Relaxed structures: ZrN

Films of ZrN with (001) faces were cut to different thicknesses. Each has the bulk's composition, and bare surfaces. The in-plane lattice was held at the bulk's, and all atoms relaxed.

The (001) surface of ZrN (Fm-3m), 4.6 Å film, relaxed in PBEsol (VASP):
4
Lattice="3.2206 0 0 0 3.2206 0 0 0 15.2772" pbc="T T F"
N 0 0 6.49
Zr 1.61 1.61 6.58
Zr 0 0 8.697
N 1.61 1.61 8.788

The (001) surface of ZrN (Fm-3m), 13.7 Å film, relaxed in PBEsol (VASP):
12
Lattice="3.2206 0 0 0 3.2206 0 0 0 24.3861" pbc="T T F"
N 0 0 6.442
Zr 1.61 1.61 6.619
Zr 0 0 8.802
N 1.61 1.61 8.751
Zr 1.61 1.61 11.022
N 0 0 11.102
N 1.61 1.61 13.284
Zr 0 0 13.364
N 0 0 15.635
Zr 1.61 1.61 15.584
Zr 0 0 17.767
N 1.61 1.61 17.945

The (001) surface of ZrN (Fm-3m), 18.2 Å film, relaxed in PBEsol (VASP):
16
Lattice="3.2206 0 0 0 3.2206 0 0 0 28.9406" pbc="T T F"
N 0 0 6.434
Zr 1.61 1.61 6.609
Zr 0 0 8.784
N 1.61 1.61 8.762
Zr 1.61 1.61 11.039
N 0 0 11.072
Zr 0 0 13.35
N 1.61 1.61 13.301
N 0 0 15.64
Zr 1.61 1.61 15.591
Zr 0 0 17.902
N 1.61 1.61 17.868
N 0 0 20.179
Zr 1.61 1.61 20.157
Zr 0 0 22.331
N 1.61 1.61 22.506
